Relaxed structures: TiRu

One point defect at a time was put into TiRu: Ru vacancy; Ti-on-Ru antisite; Ti vacancy. The perfect cell has 32 atoms. Its lattice was held, and the atoms relaxed.

A neutral Ru vacancy in TiRu (Pm-3m), 32-atom cell, relaxed in r2SCAN (VASP):
{"group": "Fm-3m", "cell": {"a": 12.279}, "sites": [["Ru", "4b", 0, 0, 0.5], ["Ru", "8c", 0.25, 0.25, 0.25], ["Ru", "24d", 0, 0.25, 0.25], ["Ru", "24e", 0, 0, 0.2504], ["Ti", "32f", 0.122, 0.122, 0.122], ["Ti", "32f", 0.1257, 0.1257, 0.3743]]}

A neutral Ru vacancy in TiRu (Pm-3m), 32-atom cell, relaxed in PBEsol (VASP):
{"group": "Fm-3m", "cell": {"a": 12.176}, "sites": [["Ru", "4b", 0, 0, 0.5], ["Ru", "8c", 0.25, 0.25, 0.25], ["Ru", "24d", 0, 0.25, 0.25], ["Ru", "24e", 0, 0, 0.2506], ["Ti", "32f", 0.1221, 0.1221, 0.1221], ["Ti", "32f", 0.1256, 0.1256, 0.3744]]}

A neutral Ti-on-Ru antisite in TiRu (Pm-3m), 32-atom cell, relaxed in r2SCAN (VASP):
{"group": "Fm-3m", "cell": {"a": 12.279}, "sites": [["Ru", "4b", 0, 0, 0.5], ["Ru", "8c", 0.25, 0.25, 0.25], ["Ru", "24d", 0, 0.25, 0.25], ["Ru", "24e", 0, 0, 0.2499], ["Ti", "4a", 0, 0, 0], ["Ti", "32f", 0.1243, 0.1243, 0.3757], ["Ti", "32f", 0.1266, 0.1266, 0.1266]]}

A neutral Ti-on-Ru antisite in TiRu (Pm-3m), 32-atom cell, relaxed in PBEsol (VASP):
{"group": "Fm-3m", "cell": {"a": 12.176}, "sites": [["Ru", "4b", 0, 0, 0.5], ["Ru", "8c", 0.25, 0.25, 0.25], ["Ru", "24d", 0, 0.25, 0.25], ["Ru", "24e", 0, 0, 0.2502], ["Ti", "4a", 0, 0, 0], ["Ti", "32f", 0.1243, 0.1243, 0.3757], ["Ti", "32f", 0.1263, 0.1263, 0.1263]]}

A neutral Ti vacancy in TiRu (Pm-3m), 32-atom cell, relaxed in r2SCAN (VASP):
{"group": "Fm-3m", "cell": {"a": 12.279}, "sites": [["Ru", "32f", 0.1242, 0.1242, 0.3758], ["Ru", "32f", 0.1263, 0.1263, 0.1263], ["Ti", "4b", 0, 0, 0.5], ["Ti", "8c", 0.25, 0.25, 0.25], ["Ti", "24d", 0, 0.25, 0.25], ["Ti", "24e", 0, 0, 0.2432]]}

A neutral Ti vacancy in TiRu (Pm-3m), 32-atom cell, relaxed in PBEsol (VASP):
{"group": "Fm-3m", "cell": {"a": 12.176}, "sites": [["Ru", "32f", 0.1242, 0.1242, 0.3758], ["Ru", "32f", 0.1259, 0.1259, 0.1259], ["Ti", "4b", 0, 0, 0.5], ["Ti", "8c", 0.25, 0.25, 0.25], ["Ti", "24d", 0, 0.25, 0.25], ["Ti", "24e", 0, 0, 0.2434]]}
